Relaxed structures: RuO2

In RuO2 at 3 GPa, every Ru atom was replaced by Ti, Ge or Hf. Each began in the structure of RuO2, and the atoms and the lattice relaxed at 3 GPa within its symmetry.

TiO2 (Pa-3), at 3 GPa, relaxed in PBEsol (VASP):
{"group": "Pa-3", "cell": {"a": 4.83}, "sites": [["O", "8c", 0.1588, 0.6588, 0.8412], ["Ti", "4a", 0, 0, 0]]}

HfO2 (Pa-3), at 3 GPa, relaxed in PBEsol (VASP):
{"group": "Pa-3", "cell": {"a": 5.107}, "sites": [["Hf", "4a", 0, 0, 0], ["O", "8c", 0.1686, 0.6686, 0.8314]]}
